Relaxed structures from a DFT study of interstitial C in RuSi (P213)

They can include metastable forms and reference structures, such as a clean host or a free molecule. Learned potentials proposed many of the starting structures, and made any amorphous part.

A periodic cell (CRu36Si36, charge +2), relaxed in r2SCAN:
73
Lattice="0 -4.7051 -9.4102 -9.4102 0 4.7051 -4.7051 9.4102 0" pbc="T T T"
Ru -5.299 2.961 -7.583
Si -2.79 -2.731 -7.482
Si -5.123 -4.247 -6.674
Si -5.136 0.411 -6.632
Si -5.199 5.207 -6.586
Ru -7.623 -0.522 -6.513
Ru -2.923 -0.536 -6.512
Ru -7.626 4.186 -6.503
Ru -6.519 -2.886 -5.265
Ru -1.826 -2.861 -5.251
Ru -11.182 1.786 -5.321
Ru -6.504 1.833 -5.296
Si -9.004 -1.872 -5.135
Si -4.314 -1.913 -5.129
Si -8.987 2.789 -5.122
Si -4.29 2.785 -5.092
Si -11.248 4.286 -4.427
Si -11.351 -0.415 -4.319
Si -6.648 -0.375 -4.306
Si -1.946 -0.376 -4.308
Si -6.657 4.324 -4.289
Ru -4.151 0.582 -4.163
Ru -8.852 5.294 -4.158
Ru -4.167 5.3 -4.154
Ru -8.882 -4.112 -4.118
Ru -8.846 0.59 -4.147
C -12.899 3.484 -3.577
Ru -9.979 -1.778 -2.913
Ru -5.271 -1.767 -2.926
Ru -9.952 2.944 -2.9
Ru -5.279 2.917 -2.93
Ru -5.276 7.646 -2.931
Si -7.473 -2.697 -2.796
Si -12.055 1.848 -2.832
Si -7.483 1.973 -2.766
Si -2.786 1.963 -2.767
Si -7.475 6.671 -2.763
Si -5.13 0.438 -1.952
Si -5.16 5.112 -1.955
Si -9.809 0.425 -1.928
Si -9.797 5.161 -1.941
Ru -7.618 -0.532 -1.795
Ru -2.919 -0.528 -1.81
Ru -12.365 4.201 -1.781
Ru -7.586 4.19 -1.785
Ru -2.933 4.167 -1.801
Ru -11.222 1.819 -0.585
Ru -6.502 1.813 -0.575
Ru -1.78 1.812 -0.561
Ru -11.225 6.498 -0.582
Ru -6.47 6.553 -0.559
Si -4.237 7.377 -0.529
Si -9.011 -1.897 -0.418
Si -9.006 2.809 -0.426
Si -4.309 2.79 -0.416
Si -9.017 7.502 -0.433
Si -6.659 -0.378 0.396
Si -11.355 4.32 0.444
Si -6.648 4.331 0.412
Si -6.688 9.008 0.393
Ru -8.862 0.603 0.537
Ru -4.148 0.591 0.54
Ru -8.865 5.295 0.544
Ru -4.163 5.255 0.556
Ru -9.993 2.924 1.781
Ru -5.286 2.919 1.792
Ru -9.985 7.648 1.764
Si -7.488 1.973 1.922
Si -12.179 6.676 1.892
Si -7.526 6.671 1.921
Si -9.849 0.44 2.737
Si -9.828 5.126 2.743
Ru -12.333 8.894 2.864

A periodic cell (CRu36Si36, charge +4), relaxed in r2SCAN:
73
Lattice="0 -4.7051 -9.4102 -9.4102 0 4.7051 -4.7051 9.4102 0" pbc="T T T"
Ru -5.252 2.923 -7.617
Si -2.737 -2.795 -7.455
Si -5.115 -4.36 -6.617
Si -4.979 0.554 -6.582
Si -5.102 5.119 -6.643
Ru -7.617 -0.599 -6.477
Ru -2.867 -0.576 -6.495
Ru -7.609 4.152 -6.491
C -5.844 -1.176 -5.791
Ru -6.501 -2.965 -5.293
Ru -6.502 1.826 -5.27
Ru -1.775 -2.929 -5.242
Ru -11.214 1.776 -5.239
Si -9.055 -1.934 -5.108
Si -8.997 2.756 -5.12
Si -4.284 2.799 -5.085
Si -4.13 -1.905 -4.968
Si -11.351 -0.437 -4.273
Si -1.911 -0.415 -4.268
Si -11.369 4.202 -4.264
Si -6.646 4.286 -4.282
Ru -8.806 -4.14 -4.155
Ru -8.829 0.539 -4.158
Si -6.582 -0.259 -4.121
Ru -4.127 0.56 -4.113
Ru -4.139 5.249 -4.126
Ru -8.865 5.266 -4.149
Ru -9.954 -1.817 -2.901
Ru -5.276 -1.827 -2.861
Ru -9.956 2.889 -2.905
Ru -5.285 2.898 -2.891
Ru -5.278 7.585 -2.887
Si -12.16 1.943 -2.771
Si -2.765 1.931 -2.755
Si -7.489 -2.776 -2.723
Si -7.501 1.95 -2.737
Si -7.473 6.615 -2.722
Si -9.823 0.389 -1.939
Si -5.115 0.397 -1.887
Si -9.837 5.1 -1.926
Si -5.127 5.106 -1.928
Ru -7.602 -0.56 -1.772
Ru -2.922 -0.578 -1.752
Ru -12.309 4.14 -1.784
Ru -7.63 4.146 -1.779
Ru -2.909 4.144 -1.776
Ru -11.201 1.78 -0.561
Ru -6.517 1.783 -0.532
Ru -1.805 1.772 -0.547
Si -4.293 2.753 -0.458
Ru -11.2 6.469 -0.528
Ru -6.499 6.482 -0.532
Si -8.988 -1.956 -0.389
Si -9.009 2.753 -0.405
Si -8.995 7.441 -0.384
Si -4.298 7.451 -0.412
Si -6.654 -0.442 0.43
Si -11.352 4.269 0.424
Si -6.629 4.283 0.382
Si -6.661 8.996 0.442
Ru -8.882 0.515 0.548
Ru -4.167 0.591 0.589
Ru -8.836 5.231 0.615
Ru -4.15 5.237 0.59
Ru -9.973 2.884 1.805
Ru -5.308 2.899 1.808
Ru -9.973 7.595 1.807
Si -7.549 1.863 1.884
Si -12.186 6.635 1.95
Si -7.466 6.668 1.924
Si -9.846 0.378 2.784
Si -9.888 5.108 2.773
Ru -12.324 8.842 2.917

A periodic cell (CRu36Si36), relaxed in r2SCAN:
73
Lattice="0 -4.7051 -9.4102 -9.4102 0 4.7051 -4.7051 9.4102 0" pbc="T T T"
Si -2.757 -2.792 -7.497
Ru -5.311 2.748 -7.541
Si -5.138 -4.308 -6.637
Si -5.105 0.392 -6.638
Si -5.176 4.985 -6.58
Ru -2.868 -0.582 -6.521
Ru -7.577 -0.518 -6.541
Ru -7.631 4.112 -6.477
Ru -1.793 -2.934 -5.289
Si -9.278 -1.623 -5.336
Ru -11.212 1.777 -5.271
Ru -6.431 -2.835 -5.241
Ru -6.514 1.754 -5.207
Si -4.247 -1.924 -5.093
Si -4.301 2.735 -5.127
Si -9.017 2.763 -5.104
Si -11.354 -0.428 -4.261
Si -6.641 -0.431 -4.28
Si -1.924 -0.429 -4.296
Si -11.378 4.297 -4.286
Si -6.646 4.264 -4.282
C -8.305 -2.642 -4.24
Ru -4.127 0.535 -4.156
Ru -8.879 0.552 -4.15
Ru -13.848 5.006 -4.155
Ru -4.142 5.231 -4.146
Ru -8.84 5.264 -4.138
Ru -9.907 -1.903 -2.925
Ru -5.242 -1.804 -2.878
Ru -9.982 2.897 -2.912
Ru -5.254 2.877 -2.905
Ru -5.272 7.574 -2.928
Si -12.193 1.928 -2.776
Si -7.463 1.913 -2.762
Si -2.783 1.93 -2.785
Si -7.467 6.627 -2.767
Si -7.383 -2.832 -2.685
Si -9.823 0.381 -1.928
Si -5.104 0.398 -1.926
Si -9.809 5.091 -1.927
Si -5.106 5.083 -1.939
Ru -7.617 -0.576 -1.754
Ru -2.898 -0.581 -1.784
Ru -12.319 4.149 -1.825
Ru -7.603 4.117 -1.803
Ru -2.901 4.141 -1.793
Ru -11.204 1.775 -0.571
Ru -6.493 1.773 -0.555
Ru -1.849 1.777 -0.596
Ru -6.491 6.444 -0.571
Ru -11.201 6.467 -0.523
Si -8.982 -1.979 -0.41
Si -8.991 2.741 -0.429
Si -4.289 2.747 -0.422
Si -8.992 7.452 -0.417
Si -4.33 7.455 -0.404
Si -6.648 -0.421 0.443
Si -11.36 4.255 0.396
Si -6.637 4.258 0.407
Si -6.675 8.905 0.423
Ru -8.844 5.248 0.527
Ru -4.127 5.231 0.545
Ru -4.139 0.533 0.568
Ru -8.85 0.555 0.582
Ru -9.972 2.895 1.771
Ru -5.249 2.887 1.782
Ru -9.957 7.591 1.788
Si -7.45 1.922 1.949
Si -12.192 6.652 1.939
Si -7.502 6.597 1.973
Si -9.844 5.173 2.693
Si -9.841 0.341 2.8
Ru -12.303 8.847 2.916

A periodic cell (CRu36Si36, charge +3, atomic moments summing to 0.9 μB), relaxed in r2SCAN:
73
Lattice="0 -4.7051 -9.4102 -9.4102 0 4.7051 -4.7051 9.4102 0" pbc="T T T"
Ru -5.255 2.919 -7.612
Si -2.745 -2.79 -7.457
Si -5.115 -4.349 -6.621
Si -4.989 0.533 -6.588
Si -5.108 5.115 -6.639
Ru -7.622 -0.6 -6.492
Ru -2.871 -0.574 -6.494
Ru -7.613 4.155 -6.486
C -5.831 -1.159 -5.798
Ru -6.518 -2.964 -5.29
Ru -6.499 1.824 -5.27
Ru -1.773 -2.925 -5.248
Ru -11.206 1.776 -5.243
Si -9.038 -1.944 -5.106
Si -8.995 2.759 -5.112
Si -4.285 2.793 -5.082
Si -4.162 -1.904 -4.972
Si -11.349 -0.433 -4.273
Si -1.918 -0.415 -4.27
Si -11.36 4.225 -4.272
Si -6.647 4.29 -4.281
Ru -8.82 -4.151 -4.151
Si -6.589 -0.279 -4.149
Ru -8.829 0.546 -4.143
Ru -4.122 0.568 -4.103
Ru -4.144 5.248 -4.126
Ru -8.855 5.269 -4.146
Ru -9.952 -1.819 -2.903
Ru -5.279 -1.831 -2.86
Ru -9.961 2.895 -2.904
Ru -5.284 2.9 -2.89
Ru -5.279 7.585 -2.892
Si -12.16 1.946 -2.773
Si -2.764 1.935 -2.752
Si -7.49 -2.782 -2.728
Si -7.496 1.953 -2.737
Si -7.471 6.613 -2.723
Si -9.821 0.387 -1.937
Si -5.113 0.392 -1.887
Si -9.836 5.104 -1.926
Si -5.125 5.105 -1.924
Ru -7.601 -0.568 -1.769
Ru -2.918 -0.58 -1.752
Ru -12.315 4.14 -1.78
Ru -7.63 4.148 -1.775
Ru -2.909 4.142 -1.773
Ru -11.198 1.783 -0.564
Ru -6.51 1.777 -0.534
Ru -1.801 1.773 -0.548
Ru -11.2 6.47 -0.524
Ru -6.495 6.485 -0.532
Si -8.987 -1.959 -0.39
Si -9.01 2.756 -0.404
Si -4.291 2.756 -0.442
Si -8.998 7.444 -0.382
Si -4.295 7.455 -0.405
Si -6.652 -0.44 0.432
Si -11.351 4.27 0.426
Si -6.635 4.286 0.392
Si -6.657 8.995 0.44
Ru -8.886 0.519 0.544
Ru -4.162 0.578 0.581
Ru -8.845 5.234 0.609
Ru -4.148 5.249 0.585
Ru -9.973 2.882 1.808
Ru -5.306 2.879 1.797
Ru -9.97 7.595 1.812
Si -7.544 1.862 1.884
Si -12.182 6.633 1.949
Si -7.469 6.665 1.926
Si -9.845 0.378 2.782
Si -9.869 5.106 2.78
Ru -12.328 8.839 2.915

A periodic cell (CRu80Si80, charge +4), relaxed in r2SCAN:
161
Lattice="4.7051 9.4102 9.4102 9.4102 -4.7051 9.4102 4.7051 9.4102 -9.4102" pbc="T T T"
Ru 6.499 8.85 -6.497
Si 5.128 7.47 -5.124
Si 7.471 8.998 -4.29
Si 7.473 13.701 -4.282
Ru 5.261 5.244 -4.133
Ru 5.268 9.976 -4.142
Ru 4.157 7.635 -2.92
Ru 8.856 7.623 -2.925
Ru 8.852 12.323 -2.912
Si 6.672 6.659 -2.795
Si 6.646 11.349 -2.768
Si 9.012 5.115 -1.942
Si 4.445 5.273 -1.895
Si 9 9.825 -1.939
Si 9.001 14.524 -1.938
Ru 6.544 4.136 -1.803
Ru 11.203 8.847 -1.792
Ru 6.505 8.85 -1.793
C 3.58 3.561 -1.1
Ru 2.907 1.76 -0.605
Ru 7.631 6.497 -0.578
Ru 12.322 6.483 -0.57
Ru 7.625 11.197 -0.565
Si 5.135 7.51 -0.402
Si 9.826 7.472 -0.419
Si 9.823 12.178 -0.418
Si 5.282 2.817 -0.277
Si 7.517 4.308 0.425
Si 12.179 4.285 0.413
Si 7.477 8.999 0.411
Si 12.166 8.989 0.416
Si 7.478 13.698 0.409
Ru 0.592 0.573 0.546
Si 2.832 4.453 0.57
Ru 5.292 5.283 0.583
Ru 9.982 5.266 0.564
Ru 5.267 9.973 0.559
Ru 9.977 9.975 0.565
Ru 9.98 14.68 0.563
Ru 4.138 2.899 1.823
Ru 8.858 2.912 1.798
Ru 4.13 7.624 1.783
Ru 8.851 7.619 1.782
Ru 13.553 7.627 1.789
Ru 8.853 12.322 1.787
Ru 8.857 17.038 1.781
Si 6.658 6.646 1.94
Si 11.345 6.647 1.94
Si 6.645 11.345 1.929
Si 11.351 11.348 1.934
Si 11.351 16.052 1.935
Si 1.916 1.935 1.971
Si 6.668 1.91 1.964
Si 4.289 0.405 2.78
Si 4.312 5.121 2.805
Si 9.008 5.114 2.769
Si 13.707 5.122 2.761
Si 8.991 9.818 2.756
Si 13.705 9.83 2.762
Si 8.995 14.53 2.753
Ru 6.501 4.122 2.922
Ru 11.21 4.14 2.918
Ru 6.491 8.84 2.904
Ru 11.196 8.856 2.922
Ru 11.208 13.561 2.908
Ru 12.335 1.795 4.138
Ru 7.62 6.487 4.134
Ru 12.329 6.5 4.133
Ru 7.612 11.193 4.144
Ru 12.327 11.201 4.139
Ru 12.324 15.905 4.139
Ru 2.916 1.784 4.153
Ru 7.644 1.774 4.153
Si 9.84 12.171 4.236
Si 5.124 2.76 4.303
Si 9.839 2.76 4.294
Si 5.118 7.458 4.282
Si 9.824 7.469 4.28
Si 14.529 7.474 4.297
Si 14.532 12.169 4.288
Si 7.466 -0.426 5.113
Si 7.478 4.288 5.12
Si 12.181 4.305 5.114
Si 7.465 8.973 5.098
Si 12.174 9.001 5.12
Si 7.495 13.705 5.065
Si 12.195 13.699 5.11
Ru 5.239 9.94 5.235
Ru 9.993 0.542 5.302
Ru 5.276 0.562 5.27
Ru 5.271 5.259 5.267
Ru 9.975 5.271 5.262
Ru 9.961 10.003 5.279
Ru 14.681 9.965 5.266
Ru 14.679 14.674 5.266
Ru 8.854 -1.804 6.486
Ru 8.853 2.913 6.494
Ru 4.137 7.611 6.487
Ru 8.846 7.615 6.479
Ru 13.549 7.626 6.493
Ru 8.816 12.318 6.491
Ru 13.571 12.32 6.486
Si 6.639 -2.769 6.635
Si 6.642 1.94 6.642
Si 11.355 1.976 6.611
Si 6.643 6.633 6.636
Si 11.354 6.641 6.636
Si 6.576 11.277 6.569
Si 11.392 11.321 6.64
Si 16.053 11.339 6.643
Si 8.945 0.423 7.464
Si 8.992 5.12 7.462
Si 13.709 5.132 7.469
Si 9.002 9.764 7.482
Si 13.716 9.822 7.472
Ru 11.196 -0.605 7.616
Ru 6.499 4.138 7.622
Ru 11.195 4.158 7.612
Ru 6.486 8.844 7.603
Ru 11.204 8.849 7.62
Ru 15.909 8.842 7.622
Ru 15.911 13.547 7.621
Ru 12.32 1.832 8.829
Ru 7.62 6.496 8.842
Ru 12.326 6.501 8.845
Ru 17.036 11.195 8.842
Ru 7.621 1.787 8.853
Ru 12.341 11.199 8.859
Si 9.769 -1.923 8.995
Si 9.819 2.783 8.986
Si 5.114 7.463 8.985
Si 9.827 7.463 8.984
Si 14.533 7.474 8.995
Si 14.545 12.171 9.001
Si 7.476 4.294 9.819
Si 12.175 4.307 9.819
Si 7.458 8.93 9.836
Si 12.176 8.996 9.827
Ru 9.99 0.553 9.948
Ru 9.974 5.268 9.972
Ru 9.952 9.982 9.963
Ru 14.689 9.969 9.977
Ru 8.852 2.912 11.19
Ru 8.857 7.618 11.197
Ru 13.552 7.622 11.197
Si 11.351 6.643 11.34
Si 16.064 11.351 11.341
Si 11.327 1.962 11.359
Si 8.997 5.117 12.174
Si 13.693 5.117 12.162
Si 13.71 9.819 12.176
Ru 11.204 -0.554 12.331
Ru 11.192 4.147 12.323
Ru 11.197 8.847 12.319
Ru 15.902 8.841 12.323
Ru 12.324 1.79 13.55
Ru 12.319 6.494 13.543
Si 9.825 7.469 13.699
Si 14.518 7.461 13.675
Si 12.166 4.282 14.525
Si 13.68 5.1 16.869

A periodic cell (CRu80Si80, charge +3, atomic moments summing to 0.9 μB), relaxed in r2SCAN:
161
Lattice="4.7051 9.4102 9.4102 9.4102 -4.7051 9.4102 4.7051 9.4102 -9.4102" pbc="T T T"
Ru 6.498 8.849 -6.495
Si 5.125 7.471 -5.121
Si 7.471 8.997 -4.289
Si 7.473 13.701 -4.282
Ru 5.262 5.253 -4.13
Ru 5.266 9.974 -4.139
Ru 4.152 7.633 -2.917
Ru 8.856 7.624 -2.924
Ru 8.852 12.325 -2.912
Si 6.67 6.66 -2.791
Si 6.646 11.349 -2.768
Si 9.011 5.116 -1.943
Si 4.434 5.256 -1.892
Si 9.002 9.826 -1.939
Si 8.999 14.525 -1.938
Ru 6.54 4.139 -1.802
Ru 11.205 8.847 -1.793
Ru 6.503 8.851 -1.792
C 3.592 3.575 -1.102
Ru 2.897 1.763 -0.602
Ru 7.633 6.499 -0.577
Ru 12.322 6.486 -0.568
Ru 7.624 11.198 -0.565
Si 5.132 7.508 -0.402
Si 9.828 7.472 -0.419
Si 9.824 12.178 -0.417
Si 5.259 2.82 -0.279
Si 7.513 4.307 0.423
Si 12.178 4.287 0.413
Si 7.477 9 0.411
Si 12.17 8.993 0.416
Si 7.476 13.699 0.41
Ru 0.585 0.568 0.55
Si 2.83 4.441 0.551
Ru 5.298 5.292 0.59
Ru 9.98 5.267 0.565
Ru 5.267 9.975 0.56
Ru 9.977 9.974 0.565
Ru 9.979 14.68 0.564
Ru 4.14 2.9 1.826
Ru 8.856 2.913 1.795
Ru 4.13 7.627 1.785
Ru 8.852 7.62 1.783
Ru 13.554 7.625 1.791
Ru 8.852 12.323 1.788
Ru 8.853 17.036 1.783
Si 6.66 6.649 1.943
Si 11.347 6.646 1.939
Si 6.645 11.347 1.929
Si 11.352 11.348 1.934
Si 11.35 16.053 1.937
Si 1.916 1.933 1.971
Si 6.667 1.914 1.962
Si 4.29 0.409 2.777
Si 4.31 5.121 2.803
Si 9.006 5.115 2.769
Si 13.705 5.12 2.764
Si 8.994 9.818 2.758
Si 13.706 9.827 2.764
Si 8.996 14.53 2.757
Ru 6.502 4.125 2.925
Ru 11.206 4.14 2.918
Ru 6.49 8.841 2.906
Ru 11.198 8.852 2.92
Ru 11.204 13.558 2.911
Ru 12.333 1.795 4.139
Ru 7.621 6.489 4.137
Ru 12.329 6.499 4.135
Ru 7.61 11.192 4.142
Ru 12.327 11.2 4.139
Ru 12.324 15.905 4.14
Ru 2.915 1.782 4.158
Ru 7.64 1.778 4.152
Si 9.836 12.171 4.241
Si 5.122 2.76 4.303
Si 9.835 2.762 4.293
Si 5.116 7.46 4.282
Si 9.825 7.47 4.282
Si 14.53 7.472 4.297
Si 14.531 12.171 4.287
Si 7.467 -0.423 5.113
Si 7.477 4.29 5.122
Si 12.179 4.304 5.116
Si 7.466 8.975 5.101
Si 12.176 9 5.118
Si 7.489 13.706 5.069
Si 12.191 13.7 5.112
Ru 5.238 9.941 5.235
Ru 9.988 0.546 5.294
Ru 5.276 0.562 5.271
Ru 5.27 5.262 5.269
Ru 9.974 5.272 5.264
Ru 9.963 9.996 5.275
Ru 14.682 9.966 5.266
Ru 14.678 14.676 5.267
Ru 8.853 -1.804 6.486
Ru 8.853 2.914 6.494
Ru 4.135 7.612 6.487
Ru 8.847 7.615 6.482
Ru 13.549 7.625 6.493
Ru 8.815 12.309 6.484
Ru 13.571 12.321 6.484
Si 6.64 -2.768 6.637
Si 6.644 1.941 6.642
Si 11.351 1.975 6.614
Si 6.643 6.636 6.637
Si 11.352 6.643 6.638
Si 6.575 11.277 6.57
Si 11.387 11.325 6.639
Si 16.052 11.343 6.643
Si 8.953 0.421 7.466
Si 8.992 5.121 7.464
Si 13.706 5.13 7.47
Si 9.003 9.771 7.481
Si 13.714 9.823 7.47
Ru 11.195 -0.602 7.608
Ru 6.498 4.141 7.622
Ru 11.193 4.161 7.614
Ru 6.485 8.845 7.604
Ru 11.205 8.85 7.62
Ru 15.908 8.844 7.621
Ru 15.91 13.55 7.621
Ru 7.622 1.788 8.85
Ru 12.318 1.832 8.834
Ru 7.618 6.497 8.844
Ru 12.326 6.502 8.845
Ru 17.034 11.197 8.843
Ru 12.339 11.202 8.854
Si 9.775 -1.929 8.996
Si 9.82 2.78 8.989
Si 5.114 7.465 8.987
Si 9.826 7.466 8.988
Si 14.531 7.475 8.993
Si 14.542 12.173 8.999
Si 7.475 4.294 9.821
Si 12.173 4.307 9.82
Si 7.461 8.943 9.833
Si 12.177 8.999 9.825
Ru 9.991 0.553 9.959
Ru 9.972 5.271 9.973
Ru 9.962 9.986 9.964
Ru 14.687 9.971 9.976
Ru 8.85 2.913 11.193
Ru 8.853 7.62 11.196
Ru 13.551 7.623 11.196
Si 11.35 6.646 11.341
Si 16.061 11.351 11.342
Si 11.329 1.961 11.361
Si 8.996 5.118 12.174
Si 13.693 5.119 12.163
Si 13.708 9.821 12.175
Ru 11.205 -0.557 12.332
Ru 11.193 4.148 12.325
Ru 11.198 8.849 12.319
Ru 15.902 8.844 12.322
Ru 12.319 6.495 13.542
Ru 12.324 1.79 13.55
Si 9.825 7.471 13.697
Si 14.517 7.464 13.677
Si 12.166 4.285 14.526
Si 13.681 5.101 16.872

A periodic cell (CRu80Si80, charge +2), relaxed in r2SCAN:
161
Lattice="4.7051 9.4102 9.4102 9.4102 -4.7051 9.4102 4.7051 9.4102 -9.4102" pbc="T T T"
Ru 6.453 8.873 -6.468
Si 5.127 7.466 -5.069
Si 7.471 13.701 -4.289
Si 7.475 9.001 -4.247
Ru 5.271 5.264 -4.142
Ru 5.252 9.985 -4.137
Ru 4.139 7.621 -2.907
Ru 8.849 7.616 -2.914
Ru 8.838 12.312 -2.924
Si 6.645 6.641 -2.76
Si 6.636 11.352 -2.756
Si 8.975 14.503 -1.953
Si 4.295 5.118 -1.933
Si 8.995 5.117 -1.937
Si 8.999 9.818 -1.934
Ru 6.494 4.141 -1.787
Ru 6.493 8.845 -1.788
Ru 11.203 8.838 -1.784
Ru 2.914 1.778 -0.554
Ru 7.621 6.495 -0.562
Ru 7.62 11.194 -0.564
Ru 12.346 6.49 -0.547
Si 5.118 2.766 -0.414
Si 5.119 7.47 -0.408
Si 9.821 7.474 -0.41
Si 9.816 12.163 -0.408
Si 2.77 4.295 0.416
Si 7.47 4.292 0.416
Si 12.131 4.283 0.412
Si 7.468 8.995 0.417
Si 12.174 8.997 0.421
Si 7.471 13.696 0.421
Ru 0.541 0.577 0.607
Ru 5.27 5.267 0.565
Ru 9.968 5.273 0.566
Ru 5.266 9.973 0.565
Ru 9.973 9.967 0.563
Ru 9.957 14.635 0.569
C 10.647 17.565 1.122
Ru 4.147 2.914 1.791
Ru 8.85 2.918 1.795
Ru 4.144 7.62 1.791
Ru 8.844 7.621 1.792
Ru 13.544 7.618 1.807
Ru 8.836 12.302 1.798
Ru 8.818 17.072 1.825
Si 6.653 1.938 1.944
Si 1.944 1.984 1.931
Si 6.642 6.643 1.939
Si 11.329 6.658 1.95
Si 6.636 11.345 1.947
Si 11.35 11.34 1.944
Si 11.49 15.94 1.875
Si 4.326 0.438 2.774
Si 4.295 5.12 2.767
Si 8.988 5.122 2.77
Si 13.629 5.191 2.844
Si 8.989 9.826 2.766
Si 13.701 9.828 2.772
Si 8.991 14.496 2.792
Ru 6.493 4.139 2.918
Ru 11.197 4.159 2.932
Ru 6.494 8.845 2.915
Ru 11.191 8.855 2.92
Ru 11.205 13.544 2.913
Ru 2.901 1.769 4.14
Ru 12.328 1.804 4.131
Ru 7.615 6.494 4.143
Ru 7.618 11.199 4.15
Ru 12.333 11.201 4.146
Ru 12.319 15.906 4.125
Ru 7.626 1.796 4.15
Ru 12.292 6.53 4.18
Si 5.115 2.759 4.289
Si 9.82 2.772 4.301
Si 5.116 7.469 4.285
Si 9.809 7.482 4.291
Si 14.522 7.492 4.31
Si 9.819 12.176 4.291
Si 14.535 12.174 4.298
Si 7.478 -0.409 5.126
Si 7.467 4.287 5.12
Si 12.163 4.301 5.144
Si 7.464 9.003 5.113
Si 12.177 9.01 5.128
Si 7.473 13.705 5.119
Si 12.182 13.703 5.117
Ru 5.269 0.558 5.27
Ru 9.98 0.568 5.27
Ru 5.264 5.261 5.267
Ru 9.964 5.276 5.281
Ru 5.258 9.983 5.251
Ru 9.977 9.984 5.265
Ru 14.682 9.977 5.277
Ru 14.677 14.679 5.271
Ru 8.851 -1.787 6.498
Ru 8.846 2.914 6.502
Ru 4.147 7.615 6.489
Ru 8.847 7.636 6.488
Ru 13.551 7.631 6.507
Ru 8.847 12.33 6.5
Ru 13.554 12.33 6.497
Si 6.651 -2.769 6.648
Si 6.646 1.93 6.645
Si 6.656 6.639 6.612
Si 16.061 11.347 6.649
Si 6.642 11.353 6.637
Si 11.355 11.354 6.645
Si 11.348 1.94 6.651
Si 11.344 6.651 6.657
Si 8.999 0.415 7.472
Si 9.008 5.103 7.469
Si 13.699 5.119 7.483
Si 9.013 9.847 7.453
Si 13.706 9.83 7.477
Ru 11.203 -0.562 7.623
Ru 6.481 4.125 7.62
Ru 11.201 4.142 7.631
Ru 6.491 8.862 7.585
Ru 11.203 8.854 7.623
Ru 15.909 8.852 7.627
Ru 15.909 13.551 7.618
Ru 7.654 6.458 8.814
Ru 12.33 11.203 8.848
Ru 7.621 1.782 8.85
Ru 12.327 1.788 8.85
Ru 12.327 6.498 8.853
Si 5.181 7.337 8.892
Ru 17.049 11.208 8.852
Si 9.822 -1.901 8.995
Si 9.826 2.761 9.003
Si 9.857 7.459 8.995
Si 14.533 7.47 9
Si 14.527 12.179 8.998
Si 7.585 8.944 9.693
Si 7.476 4.254 9.812
Si 12.182 4.293 9.832
Si 12.185 9.002 9.828
Ru 9.973 0.559 9.976
Ru 9.984 5.266 9.99
Ru 9.983 9.974 9.97
Ru 14.68 9.975 9.975
Ru 8.852 2.91 11.205
Ru 8.889 7.629 11.216
Ru 13.56 7.623 11.201
Si 11.354 1.937 11.352
Si 11.361 6.65 11.356
Si 16.011 11.346 11.362
Si 9.02 5.099 12.201
Si 13.702 5.119 12.181
Si 13.7 9.823 12.183
Ru 11.198 -0.559 12.332
Ru 11.207 4.135 12.334
Ru 11.223 8.858 12.337
Ru 15.906 8.851 12.329
Ru 12.329 1.784 13.554
Ru 12.322 6.498 13.551
Si 9.834 7.473 13.705
Si 14.526 7.477 13.699
Si 12.181 4.295 14.528
Si 13.68 5.122 16.853
